Relaxed structures: HgZn7S6Te2

Biaxial strain was applied to HgZn7S6Te2 in the (0001) plane. Positive strain is tensile. Indices refer to the conventional cell of the ordered crystal (P3m1). The atoms and the rest of the lattice relaxed, so that the only stress is the imposed one.

HgZn7S6Te2 (P3m1), relaxed in r2SCAN:
{"group": "P3m1", "cell": {"a": 3.981, "c": 26.202}, "sites": [["Hg", "1a", 0, 0, 0.993], ["S", "1a", 0, 0, 0.0899], ["S", "1a", 0, 0, 0.3475], ["S", "1a", 0, 0, 0.6053], ["S", "1a", 0, 0, 0.8373], ["S", "1b", "1/3", "2/3", 0.7215], ["S", "1c", "2/3", "1/3", 0.9526], ["Te", "1b", "1/3", "2/3", 0.217], ["Te", "1c", "2/3", "1/3", 0.4749], ["Zn", "1a", 0, 0, 0.2593], ["Zn", "1a", 0, 0, 0.5171], ["Zn", "1a", 0, 0, 0.7481], ["Zn", "1b", "1/3", "2/3", 0.1162], ["Zn", "1b", "1/3", "2/3", 0.6322], ["Zn", "1c", "2/3", "1/3", 0.3742], ["Zn", "1c", "2/3", "1/3", 0.8637]]}

HgZn7S6Te2 (P3m1), +1% biaxial strain in the (0001) plane, relaxed in r2SCAN:
{"group": "P3m1", "cell": {"a": 4.021, "c": 26.044}, "sites": [["Hg", "1a", 0, 0, 0.9923], ["S", "1a", 0, 0, 0.09], ["S", "1a", 0, 0, 0.3477], ["S", "1a", 0, 0, 0.6057], ["S", "1a", 0, 0, 0.8377], ["S", "1b", "1/3", "2/3", 0.7219], ["S", "1c", "2/3", "1/3", 0.9531], ["Te", "1b", "1/3", "2/3", 0.2173], ["Te", "1c", "2/3", "1/3", 0.4753], ["Zn", "1a", 0, 0, 0.2588], ["Zn", "1a", 0, 0, 0.5168], ["Zn", "1a", 0, 0, 0.748], ["Zn", "1b", "1/3", "2/3", 0.1158], ["Zn", "1b", "1/3", "2/3", 0.6321], ["Zn", "1c", "2/3", "1/3", 0.3739], ["Zn", "1c", "2/3", "1/3", 0.8636]]}

HgZn7S6Te2 (P3m1), +1% biaxial strain in the (0001) plane, relaxed in PBEsol:
{"group": "P3m1", "cell": {"a": 3.991, "c": 25.864}, "sites": [["Hg", "1a", 0, 0, 0.9922], ["S", "1a", 0, 0, 0.0898], ["S", "1a", 0, 0, 0.3478], ["S", "1a", 0, 0, 0.6059], ["S", "1a", 0, 0, 0.8379], ["S", "1b", "1/3", "2/3", 0.7221], ["S", "1c", "2/3", "1/3", 0.9534], ["Te", "1b", "1/3", "2/3", 0.2169], ["Te", "1c", "2/3", "1/3", 0.4751], ["Zn", "1a", 0, 0, 0.2588], ["Zn", "1a", 0, 0, 0.517], ["Zn", "1a", 0, 0, 0.7481], ["Zn", "1b", "1/3", "2/3", 0.1154], ["Zn", "1b", "1/3", "2/3", 0.6321], ["Zn", "1c", "2/3", "1/3", 0.3737], ["Zn", "1c", "2/3", "1/3", 0.8637]]}

HgZn7S6Te2 (P3m1), +2% biaxial strain in the (0001) plane, relaxed in r2SCAN:
{"group": "P3m1", "cell": {"a": 4.061, "c": 25.891}, "sites": [["Hg", "1a", 0, 0, 0.9916], ["S", "1a", 0, 0, 0.0901], ["S", "1a", 0, 0, 0.3479], ["S", "1a", 0, 0, 0.606], ["S", "1a", 0, 0, 0.838], ["S", "1b", "1/3", "2/3", 0.7223], ["S", "1c", "2/3", "1/3", 0.9536], ["Te", "1b", "1/3", "2/3", 0.2176], ["Te", "1c", "2/3", "1/3", 0.4757], ["Zn", "1a", 0, 0, 0.2584], ["Zn", "1a", 0, 0, 0.5164], ["Zn", "1a", 0, 0, 0.7478], ["Zn", "1b", "1/3", "2/3", 0.1155], ["Zn", "1b", "1/3", "2/3", 0.6319], ["Zn", "1c", "2/3", "1/3", 0.3737], ["Zn", "1c", "2/3", "1/3", 0.8635]]}

HgZn7S6Te2 (P3m1), +2% biaxial strain in the (0001) plane, relaxed in PBEsol:
{"group": "P3m1", "cell": {"a": 4.031, "c": 25.704}, "sites": [["Hg", "1a", 0, 0, 0.9916], ["S", "1a", 0, 0, 0.0899], ["S", "1a", 0, 0, 0.348], ["S", "1a", 0, 0, 0.6062], ["S", "1a", 0, 0, 0.8383], ["S", "1b", "1/3", "2/3", 0.7225], ["S", "1c", "2/3", "1/3", 0.9539], ["Te", "1b", "1/3", "2/3", 0.2173], ["Te", "1c", "2/3", "1/3", 0.4756], ["Zn", "1a", 0, 0, 0.2583], ["Zn", "1a", 0, 0, 0.5166], ["Zn", "1a", 0, 0, 0.7479], ["Zn", "1b", "1/3", "2/3", 0.115], ["Zn", "1b", "1/3", "2/3", 0.6319], ["Zn", "1c", "2/3", "1/3", 0.3734], ["Zn", "1c", "2/3", "1/3", 0.8636]]}

HgZn7S6Te2 (P3m1), +3% biaxial strain in the (0001) plane, relaxed in r2SCAN:
{"group": "P3m1", "cell": {"a": 4.101, "c": 25.741}, "sites": [["Hg", "1a", 0, 0, 0.9909], ["S", "1a", 0, 0, 0.0902], ["S", "1a", 0, 0, 0.3481], ["S", "1a", 0, 0, 0.6062], ["S", "1a", 0, 0, 0.8384], ["S", "1b", "1/3", "2/3", 0.7226], ["S", "1c", "2/3", "1/3", 0.954], ["Te", "1b", "1/3", "2/3", 0.2179], ["Te", "1c", "2/3", "1/3", 0.4761], ["Zn", "1a", 0, 0, 0.2579], ["Zn", "1a", 0, 0, 0.516], ["Zn", "1a", 0, 0, 0.7477], ["Zn", "1b", "1/3", "2/3", 0.1151], ["Zn", "1b", "1/3", "2/3", 0.6318], ["Zn", "1c", "2/3", "1/3", 0.3735], ["Zn", "1c", "2/3", "1/3", 0.8634]]}

HgZn7S6Te2 (P3m1), +3% biaxial strain in the (0001) plane, relaxed in PBEsol:
{"group": "P3m1", "cell": {"a": 4.07, "c": 25.55}, "sites": [["Hg", "1a", 0, 0, 0.9909], ["S", "1a", 0, 0, 0.0901], ["S", "1a", 0, 0, 0.3482], ["S", "1a", 0, 0, 0.6065], ["S", "1a", 0, 0, 0.8387], ["S", "1b", "1/3", "2/3", 0.7229], ["S", "1c", "2/3", "1/3", 0.9544], ["Te", "1b", "1/3", "2/3", 0.2176], ["Te", "1c", "2/3", "1/3", 0.476], ["Zn", "1a", 0, 0, 0.2579], ["Zn", "1a", 0, 0, 0.5162], ["Zn", "1a", 0, 0, 0.7477], ["Zn", "1b", "1/3", "2/3", 0.1147], ["Zn", "1b", "1/3", "2/3", 0.6318], ["Zn", "1c", "2/3", "1/3", 0.3732], ["Zn", "1c", "2/3", "1/3", 0.8635]]}

HgZn7S6Te2 (P3m1), +3% biaxial strain in the (0001) plane, other dimensions held, relaxed in r2SCAN:
{"group": "P3m1", "cell": {"a": 4.101, "c": 26.201}, "sites": [["Hg", "1a", 0, 0, 0.9915], ["S", "1a", 0, 0, 0.0899], ["S", "1a", 0, 0, 0.3476], ["S", "1a", 0, 0, 0.6056], ["S", "1a", 0, 0, 0.8379], ["S", "1b", "1/3", "2/3", 0.722], ["S", "1c", "2/3", "1/3", 0.9536], ["Te", "1b", "1/3", "2/3", 0.2178], ["Te", "1c", "2/3", "1/3", 0.4759], ["Zn", "1a", 0, 0, 0.2583], ["Zn", "1a", 0, 0, 0.5163], ["Zn", "1a", 0, 0, 0.7481], ["Zn", "1b", "1/3", "2/3", 0.1157], ["Zn", "1b", "1/3", "2/3", 0.6321], ["Zn", "1c", "2/3", "1/3", 0.3739], ["Zn", "1c", "2/3", "1/3", 0.8639]]}

HgZn7S6Te2 (P3m1), +3% biaxial strain in the (0001) plane, other dimensions held, relaxed in PBEsol:
{"group": "P3m1", "cell": {"a": 4.07, "c": 26.035}, "sites": [["Hg", "1a", 0, 0, 0.9914], ["S", "1a", 0, 0, 0.0896], ["S", "1a", 0, 0, 0.3476], ["S", "1a", 0, 0, 0.6058], ["S", "1a", 0, 0, 0.8382], ["S", "1b", "1/3", "2/3", 0.7222], ["S", "1c", "2/3", "1/3", 0.954], ["Te", "1b", "1/3", "2/3", 0.2174], ["Te", "1c", "2/3", "1/3", 0.4757], ["Zn", "1a", 0, 0, 0.2582], ["Zn", "1a", 0, 0, 0.5165], ["Zn", "1a", 0, 0, 0.7482], ["Zn", "1b", "1/3", "2/3", 0.1153], ["Zn", "1b", "1/3", "2/3", 0.6321], ["Zn", "1c", "2/3", "1/3", 0.3737], ["Zn", "1c", "2/3", "1/3", 0.8641]]}
